Relaxed structures: Al3PAsSb

Biaxial strain was applied to Al3PAsSb in the (0001) plane. Positive strain is tensile. Indices refer to the conventional cell of the ordered crystal (P3m1). The atoms and the rest of the lattice relaxed, so that the only stress is the imposed one.

Al3PAsSb (P3m1), relaxed in LDA (Quantum ESPRESSO):
{"group": "P3m1", "cell": {"a": 4.038, "c": 9.928}, "sites": [["Al", "1a", 0, 0, 0.0062], ["Al", "1b", "1/3", "2/3", 0.313], ["Al", "1c", "2/3", "1/3", 0.6824], ["As", "1c", "2/3", "1/3", 0.9274], ["P", "1a", 0, 0, 0.2435], ["Sb", "1b", "1/3", "2/3", 0.5775]]}

Al3PAsSb (P3m1), relaxed in LAK (VASP):
{"group": "P3m1", "cell": {"a": 4.118, "c": 10.136}, "sites": [["Al", "1a", 0, 0, 0.0068], ["Al", "1b", "1/3", "2/3", 0.3124], ["Al", "1c", "2/3", "1/3", 0.6828], ["As", "1c", "2/3", "1/3", 0.9274], ["P", "1a", 0, 0, 0.2424], ["Sb", "1b", "1/3", "2/3", 0.5781]]}

Al3PAsSb (P3m1), -1.5% biaxial strain in the (0001) plane, relaxed in r2SCAN (VASP):
{"group": "P3m1", "cell": {"a": 4.019, "c": 10.111}, "sites": [["Al", "1a", 0, 0, 0.0073], ["Al", "1b", "1/3", "2/3", 0.3136], ["Al", "1c", "2/3", "1/3", 0.6842], ["As", "1c", "2/3", "1/3", 0.9266], ["P", "1a", 0, 0, 0.2421], ["Sb", "1b", "1/3", "2/3", 0.5762]]}

Al3PAsSb (P3m1), -1.5% biaxial strain in the (0001) plane, relaxed in PBEsol (ABINIT):
{"group": "P3m1", "cell": {"a": 4.011, "c": 10.096}, "sites": [["Al", "1a", 0, 0, 0.0075], ["Al", "1b", "1/3", "2/3", 0.3137], ["Al", "1c", "2/3", "1/3", 0.6839], ["As", "1c", "2/3", "1/3", 0.9265], ["P", "1a", 0, 0, 0.2426], ["Sb", "1b", "1/3", "2/3", 0.5757]]}

Al3PAsSb (P3m1), -1.5% biaxial strain in the (0001) plane, relaxed in LAK (VASP):
{"group": "P3m1", "cell": {"a": 4.057, "c": 10.202}, "sites": [["Al", "1a", 0, 0, 0.0077], ["Al", "1b", "1/3", "2/3", 0.313], ["Al", "1c", "2/3", "1/3", 0.6841], ["As", "1c", "2/3", "1/3", 0.9267], ["P", "1a", 0, 0, 0.2418], ["Sb", "1b", "1/3", "2/3", 0.5766]]}

Al3PAsSb (P3m1), -1.5% biaxial strain in the (0001) plane, relaxed in LDA (SIESTA):
{"group": "P3m1", "cell": {"a": 3.999, "c": 10.058}, "sites": [["Al", "1a", 0, 0, 0.0075], ["Al", "1b", "1/3", "2/3", 0.314], ["Al", "1c", "2/3", "1/3", 0.6835], ["As", "1c", "2/3", "1/3", 0.9264], ["P", "1a", 0, 0, 0.2427], ["Sb", "1b", "1/3", "2/3", 0.5759]]}

Al3PAsSb (P3m1), -3% biaxial strain in the (0001) plane, relaxed in r2SCAN (VASP):
{"group": "P3m1", "cell": {"a": 3.958, "c": 10.189}, "sites": [["Al", "1a", 0, 0, 0.0084], ["Al", "1b", "1/3", "2/3", 0.3145], ["Al", "1c", "2/3", "1/3", 0.6856], ["As", "1c", "2/3", "1/3", 0.9256], ["P", "1a", 0, 0, 0.2413], ["Sb", "1b", "1/3", "2/3", 0.5747]]}

Al3PAsSb (P3m1), -3% biaxial strain in the (0001) plane, relaxed in PBEsol (ABINIT):
{"group": "P3m1", "cell": {"a": 3.95, "c": 10.189}, "sites": [["Al", "1a", 0, 0, 0.0089], ["Al", "1b", "1/3", "2/3", 0.3143], ["Al", "1c", "2/3", "1/3", 0.6859], ["As", "1c", "2/3", "1/3", 0.9255], ["P", "1a", 0, 0, 0.2416], ["Sb", "1b", "1/3", "2/3", 0.5737]]}

Al3PAsSb (P3m1), -3% biaxial strain in the (0001) plane, relaxed in LAK (VASP):
{"group": "P3m1", "cell": {"a": 3.995, "c": 10.272}, "sites": [["Al", "1a", 0, 0, 0.0087], ["Al", "1b", "1/3", "2/3", 0.3137], ["Al", "1c", "2/3", "1/3", 0.6854], ["As", "1c", "2/3", "1/3", 0.9259], ["P", "1a", 0, 0, 0.2411], ["Sb", "1b", "1/3", "2/3", 0.5752]]}

Al3PAsSb (P3m1), -3% biaxial strain in the (0001) plane, relaxed in LDA (SIESTA):
{"group": "P3m1", "cell": {"a": 3.938, "c": 10.146}, "sites": [["Al", "1a", 0, 0, 0.0088], ["Al", "1b", "1/3", "2/3", 0.3147], ["Al", "1c", "2/3", "1/3", 0.6853], ["As", "1c", "2/3", "1/3", 0.9254], ["P", "1a", 0, 0, 0.2417], ["Sb", "1b", "1/3", "2/3", 0.5741]]}

Al3PAsSb (P3m1), -4.5% biaxial strain in the (0001) plane, relaxed in r2SCAN (VASP):
{"group": "P3m1", "cell": {"a": 3.897, "c": 10.278}, "sites": [["Al", "1a", 0, 0, 0.0097], ["Al", "1b", "1/3", "2/3", 0.3152], ["Al", "1c", "2/3", "1/3", 0.6874], ["As", "1c", "2/3", "1/3", 0.9246], ["P", "1a", 0, 0, 0.2403], ["Sb", "1b", "1/3", "2/3", 0.5728]]}

Al3PAsSb (P3m1), -4.5% biaxial strain in the (0001) plane, relaxed in PBEsol (ABINIT):
{"group": "P3m1", "cell": {"a": 3.889, "c": 10.28}, "sites": [["Al", "1a", 0, 0, 0.0102], ["Al", "1b", "1/3", "2/3", 0.3155], ["Al", "1c", "2/3", "1/3", 0.6874], ["As", "1c", "2/3", "1/3", 0.9243], ["P", "1a", 0, 0, 0.2405], ["Sb", "1b", "1/3", "2/3", 0.5721]]}

Al3PAsSb (P3m1), -4.5% biaxial strain in the (0001) plane, relaxed in LDA (Quantum ESPRESSO):
{"group": "P3m1", "cell": {"a": 3.856, "c": 10.193}, "sites": [["Al", "1a", 0, 0, 0.01], ["Al", "1b", "1/3", "2/3", 0.3156], ["Al", "1c", "2/3", "1/3", 0.6875], ["As", "1c", "2/3", "1/3", 0.9243], ["P", "1a", 0, 0, 0.2405], ["Sb", "1b", "1/3", "2/3", 0.5722]]}

Al3PAsSb (P3m1), -4.5% biaxial strain in the (0001) plane, relaxed in LAK (VASP):
{"group": "P3m1", "cell": {"a": 3.933, "c": 10.346}, "sites": [["Al", "1a", 0, 0, 0.0097], ["Al", "1b", "1/3", "2/3", 0.3146], ["Al", "1c", "2/3", "1/3", 0.6868], ["As", "1c", "2/3", "1/3", 0.9249], ["P", "1a", 0, 0, 0.2403], ["Sb", "1b", "1/3", "2/3", 0.5737]]}

Al3PAsSb (P3m1), -4.5% biaxial strain in the (0001) plane, other dimensions held, relaxed in r2SCAN (VASP):
{"group": "P3m1", "cell": {"a": 3.897, "c": 10.036}, "sites": [["Al", "1a", 0, 0, 0.0087], ["Al", "1b", "1/3", "2/3", 0.3143], ["Al", "1c", "2/3", "1/3", 0.6862], ["As", "1c", "2/3", "1/3", 0.9257], ["P", "1a", 0, 0, 0.2416], ["Sb", "1b", "1/3", "2/3", 0.5735]]}

Al3PAsSb (P3m1), -4.5% biaxial strain in the (0001) plane, other dimensions held, relaxed in PBEsol (ABINIT):
{"group": "P3m1", "cell": {"a": 3.889, "c": 10.014}, "sites": [["Al", "1a", 0, 0, 0.0092], ["Al", "1b", "1/3", "2/3", 0.3138], ["Al", "1c", "2/3", "1/3", 0.6866], ["As", "1c", "2/3", "1/3", 0.9259], ["P", "1a", 0, 0, 0.242], ["Sb", "1b", "1/3", "2/3", 0.5725]]}

Al3PAsSb (P3m1), -4.5% biaxial strain in the (0001) plane, other dimensions held, relaxed in LAK (VASP):
{"group": "P3m1", "cell": {"a": 3.933, "c": 10.136}, "sites": [["Al", "1a", 0, 0, 0.009], ["Al", "1b", "1/3", "2/3", 0.3136], ["Al", "1c", "2/3", "1/3", 0.6862], ["As", "1c", "2/3", "1/3", 0.926], ["P", "1a", 0, 0, 0.2413], ["Sb", "1b", "1/3", "2/3", 0.5739]]}

Al3PAsSb (P3m1), -4.5% biaxial strain in the (0001) plane, other dimensions held, relaxed in LDA (SIESTA):
{"group": "P3m1", "cell": {"a": 3.878, "c": 9.978}, "sites": [["Al", "1a", 0, 0, 0.0092], ["Al", "1b", "1/3", "2/3", 0.3139], ["Al", "1c", "2/3", "1/3", 0.6863], ["As", "1c", "2/3", "1/3", 0.9259], ["P", "1a", 0, 0, 0.2421], ["Sb", "1b", "1/3", "2/3", 0.5727]]}
